Relaxed structures: NiCu2Al3

The outermost plane of Al on both faces of a (10-10) film of NiCu2Al3 was replaced by Co, In or Sn. The film has 12 atoms in its cell. They relaxed, at the in-plane lattice that an earlier step gave it.

A (10-10) film of NiCu2Al3, about 7 Å thick ({211} on the underlying cubic axes), relaxed in PBEsol (VASP):
12
Lattice="4.1325 0 0 0 5.0654 0 0 0 18.956" pbc="T T F"
Al 0 3.23 6.651
Cu 0 0.757 6.791
Al 2.066 4.753 7.443
Ni 2.066 2.213 7.616
Al 0 1.811 9.015
Cu 0 4.377 9.14
Cu 2.066 0.688 9.816
Al 2.066 3.254 9.941
Ni 0 2.853 11.34
Al 0 0.312 11.513
Cu 2.066 4.308 12.165
Al 2.066 1.835 12.305

A (10-10) film of NiCu2Al3, about 7 Å thick ({211} on the underlying cubic axes), with Co for the outermost Al, spin-polarized, relaxed in PBEsol (VASP):
12
Lattice="4.1325 0 0 0 5.0654 0 0 0 18.6876" pbc="T T F"
Cu 0 0.68 6.757
Co 0 3.153 6.938
Al 2.066 4.51 7.206
Ni 2.066 2.005 7.499
Al 0 1.838 8.908
Cu 0 4.429 9.003
Cu 2.066 0.636 9.685
Al 2.066 3.227 9.78
Ni 0 3.061 11.189
Al 0 0.555 11.481
Co 2.066 1.912 11.75
Cu 2.066 4.385 11.931

A (10-10) film of NiCu2Al3, about 7 Å thick ({211} on the underlying cubic axes), with In for the outermost Al, relaxed in PBEsol (VASP):
12
Lattice="4.1325 0 0 0 5.0654 0 0 0 18.6876" pbc="T T F"
In 0 3.426 6.039
Cu 0 0.927 6.546
Al 2.066 4.977 7.421
Ni 2.066 2.406 7.579
Al 0 1.758 8.814
Cu 0 4.275 8.835
Cu 2.066 0.79 9.853
Al 2.066 3.307 9.874
Ni 0 2.659 11.109
Al 0 0.089 11.266
Cu 2.066 4.139 12.141
In 2.066 1.639 12.648

A (10-10) film of NiCu2Al3, about 7 Å thick ({211} on the underlying cubic axes), with Sn for the outermost Al, relaxed in PBEsol (VASP):
12
Lattice="4.1325 0 0 0 5.0654 0 0 0 18.6876" pbc="T T F"
Sn 0 3.478 6.049
Cu 0 0.97 6.502
Al 2.066 5.028 7.46
Ni 2.066 2.458 7.598
Al 0 1.741 8.791
Cu 0 4.232 8.803
Cu 2.066 0.833 9.885
Al 2.066 3.324 9.897
Ni 0 2.607 11.089
Al 0 0.037 11.228
Cu 2.066 4.095 12.186
Sn 2.066 1.587 12.639
